Cubic Nb4Ti4Ru4Al3Ga from first principles

Nb4Ti4Ru4Al3Ga was modelled from NbMnRuGa (F-43m) by replacing 75% of the Ga by Al in an ordered pattern, then replacing Mn by Ti.

How was it computed?
The geometry is from r2SCAN (VASP, 500 eV cutoff) under symmetry constraints. Values from PBEsol (GPAW) and the machine-learned potential PET-OMat-S follow a separate relaxation.

Computing times, on virtual CPUs of a shared Intel Xeon server
Method | k-points | One run
r2SCAN (VASP) | 5×5×5 | not given
r2SCAN (GPAW) | 5×5×5 | 9.8 min on 8 CPUs
PBEsol (GPAW) | 5×5×5 | 87 s on 8 CPUs
MS-PBEl (VASP) | 5×5×5 | not given
revTPSS (VASP) | 5×5×5 | not given
HSE06 (VASP) | 3×3×3 | not given
PET-OMat-S | n/a | under 1 s on 1 CPU
One run is the wall time to compute the 16-atom cell from scratch, at fixed geometry with those k-points, plus any analysis of its bands, orbitals and charges, which differs between methods.

r2SCAN tends to overstate a metal's moments. Bulk Nb4Ti4Ru4Al3Ga was computed with parallel spins. At its relaxed geometry under PBEsol, one antiparallel start ends about 35 meV per magnetic atom higher, and no other order was tried. That test may not hold for r2SCAN, which finds much larger moments.

What does the calculation predict?
Formation energy (eV/atom): r2SCAN gives −0.446, PBEsol gives −0.338, PET-OMat-S gives −0.339
Spin moment per atom (μB): r2SCAN gives 0.50, PBEsol gives 0.38
Volume per atom (Å³): r2SCAN gives 15.59, PBEsol gives 15.19, PET-OMat-S gives 15.77
Bulk modulus (GPa): PET-OMat-S gives 167

It has no band gap in r2SCAN, and the states at the Fermi level are mainly Ti d and Ru d.

What is known of its stability?
At 0 K, PET-OMat-S finds no imaginary vibration at the zone centre.

Where are the atoms?
The crystal is cubic (P-43m). Its primitive cell in POSCAR format:
Nb4Ti4Ru4Al3Ga
1.0
-4.4509 -4.4509 0
4.4509 -4.4509 0
0 0 6.2945
Ti Al Ga Nb Ru
4 3 1 4 4
Direct
0.7515 0.7515 0.7485
0.7515 0.2485 0.2515
0.2485 0.7515 0.2515
0.2485 0.2485 0.7485
0.5 0.5 0.5
0.5 0 0
0 0.5 0
0 0 0.5
0 0 0
0 0.5 0.5
0.5 0 0.5
0.5 0.5 0
0.2521 0.2521 0.2479
0.2521 0.7479 0.7521
0.7479 0.2521 0.7521
0.7479 0.7479 0.2479